Relaxed structures: SiGe3

Biaxial strain was applied to SiGe3 in the (001) plane. Positive strain is tensile. The atoms and the rest of the lattice relaxed, so that the only stress is the imposed one.

SiGe3 (P-4m2), -1% biaxial strain in the (001) plane, relaxed in PBEsol:
{"group": "P-4m2", "cell": {"a": 3.927, "c": 5.637}, "sites": [["Ge", "1b", 0.5, 0.5, 0], ["Ge", "2g", 0, 0.5, 0.7442], ["Si", "1d", 0, 0, 0.5]]}

SiGe3 (P-4m2), -2% biaxial strain in the (001) plane, relaxed in PBEsol:
{"group": "P-4m2", "cell": {"a": 3.887, "c": 5.68}, "sites": [["Ge", "1b", 0.5, 0.5, 0], ["Ge", "2g", 0, 0.5, 0.7443], ["Si", "1d", 0, 0, 0.5]]}

SiGe3 (P-4m2), -3% biaxial strain in the (001) plane, relaxed in PBEsol:
{"group": "P-4m2", "cell": {"a": 3.848, "c": 5.722}, "sites": [["Ge", "1b", 0.5, 0.5, 0], ["Ge", "2g", 0, 0.5, 0.7443], ["Si", "1d", 0, 0, 0.5]]}

SiGe3 (P-4m2), -3% biaxial strain in the (001) plane, other dimensions held, relaxed in PBEsol:
{"group": "P-4m2", "cell": {"a": 3.848, "c": 5.594}, "sites": [["Ge", "1b", 0.5, 0.5, 0], ["Ge", "2g", 0, 0.5, 0.7442], ["Si", "1d", 0, 0, 0.5]]}
